Relaxed structures: SrCa2Zn3

Films of SrCa2Zn3 with (110) faces were cut to different thicknesses. Each has the bulk's composition, and bare surfaces. The in-plane lattice was held at the bulk's, and all atoms relaxed.

SrCa2Zn3 (P4/mmm), relaxed in r2SCAN (our DFT code):
{"group": "P4/mmm", "cell": {"a": 3.734, "c": 11.166}, "sites": [["Ca", "2g", 0, 0, 0.3389], ["Sr", "1a", 0, 0, 0], ["Zn", "1d", 0.5, 0.5, 0.5], ["Zn", "2h", 0.5, 0.5, 0.1855]]}

SrCa2Zn3 (P4/mmm), relaxed in PBEsol (our DFT code):
{"group": "P4/mmm", "cell": {"a": 3.686, "c": 11.021}, "sites": [["Ca", "2g", 0, 0, 0.3387], ["Sr", "1a", 0, 0, 0], ["Zn", "1d", 0.5, 0.5, 0.5], ["Zn", "2h", 0.5, 0.5, 0.1843]]}

SrCa2Zn3 (P4/mmm), relaxed in r2SCAN+rVV10 (our DFT code):
{"group": "P4/mmm", "cell": {"a": 3.712, "c": 11.102}, "sites": [["Ca", "2g", 0, 0, 0.3389], ["Sr", "1a", 0, 0, 0], ["Zn", "1d", 0.5, 0.5, 0.5], ["Zn", "2h", 0.5, 0.5, 0.1853]]}

SrCa2Zn3 (P4/mmm), relaxed in BLYP (SIESTA):
{"group": "P4/mmm", "cell": {"a": 3.776, "c": 11.294}, "sites": [["Ca", "2g", 0, 0, 0.3385], ["Sr", "1a", 0, 0, 0], ["Zn", "1d", 0.5, 0.5, 0.5], ["Zn", "2h", 0.5, 0.5, 0.1817]]}

The (110) surface of SrCa2Zn3 (P4/mmm), 5.2 Å film, relaxed in r2SCAN (our DFT code):
12
Lattice="11.1653 0 0 0 5.2803 0 0 0 15.606" pbc="T T F"
Sr 0 2.64 6.28
Ca 3.8 2.64 6.393
Ca 7.365 2.64 6.393
Zn 5.583 0 6.802
Zn 2.042 0 6.859
Zn 9.123 0 6.859
Zn 2.042 2.64 8.747
Zn 9.123 2.64 8.747
Zn 5.583 2.64 8.804
Ca 3.8 0 9.213
Ca 7.365 0 9.213
Sr 0 0 9.326

The (110) surface of SrCa2Zn3 (P4/mmm), 5.2 Å film, relaxed in PBEsol (our DFT code):
12
Lattice="11.0207 0 0 0 5.2122 0 0 0 15.606" pbc="T T F"
Sr 0 2.606 6.286
Ca 3.748 2.606 6.375
Ca 7.272 2.606 6.375
Zn 5.51 0 6.838
Zn 2.016 0 6.891
Zn 9.005 0 6.891
Zn 2.016 2.606 8.715
Zn 9.005 2.606 8.715
Zn 5.51 2.606 8.768
Ca 3.748 0 9.231
Ca 7.272 0 9.231
Sr 0 0 9.32

The (110) surface of SrCa2Zn3 (P4/mmm), 5.2 Å film, relaxed in r2SCAN+rVV10 (our DFT code):
12
Lattice="11.1028 0 0 0 5.2498 0 0 0 15.606" pbc="T T F"
Sr 0 2.625 6.258
Ca 3.779 2.625 6.356
Ca 7.324 2.625 6.356
Zn 5.551 0 6.839
Zn 2.041 0 6.893
Zn 9.062 0 6.893
Zn 2.041 2.625 8.713
Zn 9.062 2.625 8.713
Zn 5.551 2.625 8.767
Ca 3.779 0 9.25
Ca 7.324 0 9.25
Sr 0 0 9.348

The (110) surface of SrCa2Zn3 (P4/mmm), 5.2 Å film, relaxed in BLYP (SIESTA):
12
Lattice="11.2912 0 0 0 5.3394 0 0 0 15.606" pbc="T T F"
Sr 0 2.67 6.348
Ca 3.822 2.67 6.527
Ca 7.469 2.67 6.527
Zn 5.646 0 6.622
Zn 1.999 0 6.677
Zn 9.292 0 6.677
Zn 1.999 2.67 8.929
Zn 9.292 2.67 8.929
Zn 5.646 2.67 8.984
Ca 3.822 0 9.079
Ca 7.469 0 9.079
Sr 0 0 9.258

The (110) surface of SrCa2Zn3 (P4/mmm), 7.8 Å film, relaxed in r2SCAN (our DFT code):
18
Lattice="11.1653 0 0 0 5.2803 0 0 0 18.2121" pbc="T T F"
Sr 0 2.64 6.257
Ca 3.772 2.64 6.545
Ca 7.393 2.64 6.545
Zn 2.066 0 6.628
Zn 9.099 0 6.628
Zn 5.583 0 6.658
Sr 0 0 9.106
Ca 3.778 0 9.106
Ca 7.387 0 9.106
Zn 1.988 2.64 9.106
Zn 5.583 2.64 9.106
Zn 9.178 2.64 9.106
Zn 2.066 0 11.584
Zn 5.583 0 11.554
Zn 9.099 0 11.584
Ca 3.772 2.64 11.667
Ca 7.393 2.64 11.667
Sr 0 2.64 11.955

The (110) surface of SrCa2Zn3 (P4/mmm), 7.8 Å film, relaxed in PBEsol (our DFT code):
18
Lattice="11.0207 0 0 0 5.2122 0 0 0 18.2121" pbc="T T F"
Sr 0 2.606 6.294
Ca 3.725 2.606 6.548
Ca 7.296 2.606 6.548
Zn 2.027 0 6.671
Zn 5.51 0 6.684
Zn 8.994 0 6.671
Sr 0 0 9.106
Ca 3.733 0 9.106
Ca 7.287 0 9.106
Zn 1.962 2.606 9.106
Zn 5.51 2.606 9.106
Zn 9.059 2.606 9.106
Zn 2.027 0 11.541
Zn 5.51 0 11.528
Zn 8.994 0 11.541
Ca 3.725 2.606 11.664
Ca 7.296 2.606 11.664
Sr 0 2.606 11.918

The (110) surface of SrCa2Zn3 (P4/mmm), 7.8 Å film, relaxed in r2SCAN+rVV10 (our DFT code):
18
Lattice="11.1028 0 0 0 5.2498 0 0 0 18.2121" pbc="T T F"
Sr 0 2.625 6.254
Ca 3.751 2.625 6.536
Ca 7.352 2.625 6.536
Zn 2.052 0 6.648
Zn 9.051 0 6.648
Zn 5.551 0 6.674
Sr 0 0 9.106
Ca 3.758 0 9.106
Ca 7.345 0 9.106
Zn 1.981 2.625 9.106
Zn 5.551 2.625 9.106
Zn 9.121 2.625 9.106
Zn 5.551 0 11.538
Zn 2.052 0 11.564
Zn 9.051 0 11.564
Ca 3.751 2.625 11.676
Ca 7.352 2.625 11.676
Sr 0 2.625 11.958

The (110) surface of SrCa2Zn3 (P4/mmm), 7.8 Å film, relaxed in BLYP (SIESTA):
18
Lattice="11.2912 0 0 0 5.3394 0 0 0 18.2121" pbc="T T F"
Sr 0 2.67 6.251
Zn 2.053 0 6.536
Zn 5.646 0 6.547
Zn 9.238 0 6.536
Ca 3.816 2.67 6.565
Ca 7.475 2.67 6.565
Sr 0 0 9.106
Ca 3.822 0 9.106
Ca 7.469 0 9.106
Zn 1.949 2.67 9.106
Zn 5.646 2.67 9.106
Zn 9.343 2.67 9.106
Ca 3.816 2.67 11.647
Ca 7.475 2.67 11.647
Zn 2.053 0 11.676
Zn 5.646 0 11.665
Zn 9.238 0 11.676
Sr 0 2.67 11.961

The (110) surface of SrCa2Zn3 (P4/mmm), 10.4 Å film, relaxed in r2SCAN (our DFT code):
24
Lattice="11.1653 0 0 0 5.2803 0 0 0 20.8181" pbc="T T F"
Sr 0 2.64 6.187
Ca 3.796 2.64 6.411
Ca 7.369 2.64 6.411
Zn 2.132 0 6.697
Zn 9.034 0 6.697
Zn 5.583 0 6.77
Zn 2.027 2.64 8.835
Zn 9.138 2.64 8.835
Zn 5.583 2.64 8.882
Sr 0 0 9.08
Ca 3.778 0 9.214
Ca 7.387 0 9.214
Ca 3.778 2.64 11.604
Ca 7.387 2.64 11.604
Sr 0 2.64 11.739
Zn 5.583 0 11.937
Zn 2.027 0 11.983
Zn 9.138 0 11.983
Zn 5.583 2.64 14.049
Zn 2.132 2.64 14.121
Zn 9.034 2.64 14.121
Ca 3.796 0 14.407
Ca 7.369 0 14.407
Sr 0 0 14.631

The (110) surface of SrCa2Zn3 (P4/mmm), 10.4 Å film, relaxed in PBEsol (our DFT code):
24
Lattice="11.0207 0 0 0 5.2122 0 0 0 20.8181" pbc="T T F"
Sr 0 2.606 6.245
Ca 3.746 2.606 6.43
Ca 7.275 2.606 6.43
Zn 2.088 0 6.767
Zn 5.51 0 6.83
Zn 8.932 0 6.767
Zn 1.997 2.606 8.843
Zn 9.023 2.606 8.843
Zn 5.51 2.606 8.882
Sr 0 0 9.116
Ca 3.731 0 9.235
Ca 7.289 0 9.235
Ca 3.731 2.606 11.583
Ca 7.289 2.606 11.583
Sr 0 2.606 11.703
Zn 5.51 0 11.936
Zn 1.997 0 11.975
Zn 9.023 0 11.975
Zn 5.51 2.606 13.988
Zn 2.088 2.606 14.051
Zn 8.932 2.606 14.051
Ca 3.746 0 14.388
Ca 7.275 0 14.388
Sr 0 0 14.573

The (110) surface of SrCa2Zn3 (P4/mmm), 10.4 Å film, relaxed in r2SCAN+rVV10 (our DFT code):
24
Lattice="11.1028 0 0 0 5.2498 0 0 0 20.8181" pbc="T T F"
Sr 0 2.625 6.189
Ca 3.774 2.625 6.395
Ca 7.329 2.625 6.395
Zn 2.12 0 6.733
Zn 8.983 0 6.733
Zn 5.551 0 6.798
Zn 2.022 2.625 8.821
Zn 9.081 2.625 8.821
Zn 5.551 2.625 8.864
Sr 0 0 9.097
Ca 3.758 0 9.23
Ca 7.345 0 9.23
Ca 3.758 2.625 11.588
Ca 7.345 2.625 11.588
Sr 0 2.625 11.721
Zn 2.022 0 11.997
Zn 5.551 0 11.954
Zn 9.081 0 11.997
Zn 5.551 2.625 14.02
Zn 2.12 2.625 14.085
Zn 8.983 2.625 14.085
Ca 3.774 0 14.423
Ca 7.329 0 14.423
Sr 0 0 14.629

The (110) surface of SrCa2Zn3 (P4/mmm), 10.4 Å film, relaxed in BLYP (SIESTA):
24
Lattice="11.2912 0 0 0 5.3394 0 0 0 20.8181" pbc="T T F"
Sr 0 2.67 6.194
Zn 2.079 0 6.486
Zn 9.212 0 6.486
Zn 5.646 0 6.598
Ca 3.823 2.67 6.554
Ca 7.468 2.67 6.554
Sr 0 0 9.007
Zn 1.96 2.67 9.025
Zn 9.332 2.67 9.025
Ca 3.802 0 9.137
Ca 7.489 0 9.137
Zn 5.646 2.67 9.089
Zn 5.646 0 11.729
Ca 3.802 2.67 11.682
Ca 7.489 2.67 11.682
Zn 1.96 0 11.793
Zn 9.332 0 11.793
Sr 0 2.67 11.811
Zn 5.646 2.67 14.22
Ca 3.823 0 14.264
Ca 7.468 0 14.264
Zn 2.079 2.67 14.332
Zn 9.212 2.67 14.332
Sr 0 0 14.624
